Crystal record: Mo2Re2S7Te (Pm)

Mo2Re2S7Te was derived from W2Re2S7Te (Pm; itself made from WS2 by substitution) by replacing W by Mo.

How was it computed?
The geometry is from r2SCAN+D3(BJ) (our DFT code, 500 eV cutoff) under symmetry constraints. Values from rVV10 (our DFT code) and the hybrid HSE06+D3(BJ) (our DFT code) follow a separate relaxation.

Computing times, on virtual CPUs of a shared AMD EPYC server
Method | k-points | One run
r2SCAN+D3(BJ) (our DFT code) | 5×9×2 | 71 s on 1 CPU
rVV10 (our DFT code) | 5×9×2 | 48 s on 1 CPU
r2SCAN+rVV10 (VASP) | 5×9×2 | not given
HISS (our DFT code) | 3×5×1 | 85 s on 1 CPU
HSE06+D3(BJ) (VASP) | 3×5×1 | not given
HSE06+D3(BJ) (our DFT code) | 5×9×2 | 1.7 min on 4 CPUs
One run is the wall time to compute the 12-atom cell from scratch, at fixed geometry with those k-points, plus any analysis of its bands, orbitals and charges, which differs between methods.

The formation energy's elemental references include the S8 molecule. HSE06+D3(BJ) (our DFT code): In tests on layered crystals, this functional made a layer's own lattice about 1% too small, and put the layers about 3% too close. HSE06+D3(BJ) tends to make a metal's bands too wide and its moments too large, so a GGA is often nearer to measurement. The density of states is a broadened average over interpolated bands, and can be 20% or more from the value at the Fermi level itself.

What does the calculation predict?
Property | r2SCAN+D3(BJ) | rVV10 | HSE06+D3(BJ)
Formation energy (eV/atom) | −0.655 | −0.573 | −0.665
Volume per atom (Å³) | 18.56 | 19.30 | 17.16
Bulk modulus (GPa) | 49 | 49 | n/a
Density of states within 0.4 eV of E_F (states/eV per atom) | 0.49 | 0.54 | 0.34
Shear modulus (GPa) | 33 | 29 | n/a
Highest phonon at Γ (cm⁻¹) | n/a | 382 | n/a

It has no band gap in r2SCAN+D3(BJ), and the states at the Fermi level are mainly Re d and Mo d. It has none in HSE06+D3(BJ) either.

What is known of its stability?
At 0 K, rVV10 finds no imaginary vibration at the zone centre.

Where are the atoms?
The crystal is monoclinic, Pm (No. 6), with a = 5.537 Å, b = 3.181 Å, c = 12.646 Å, β = 90.4°. Its sites are S 1a (0.327, 0, 0.6124), 1b (0.163, 1/2, 0.1384), 1a (0.335, 0, 0.8639), 1b (0.166, 1/2, 0.3726), 1b (0.842, 1/2, 0.6224), 1a (0.660, 0, 0.1291), 1a (0.666, 0, 0.3822); Te 1b (0.842, 1/2, 0.8929); Mo 1b (0.811, 1/2, 0.2556), 1a (0.652, 0, 0.7370); Re 1a (0.350, 0, 0.2558), 1b (0.187, 1/2, 0.7376).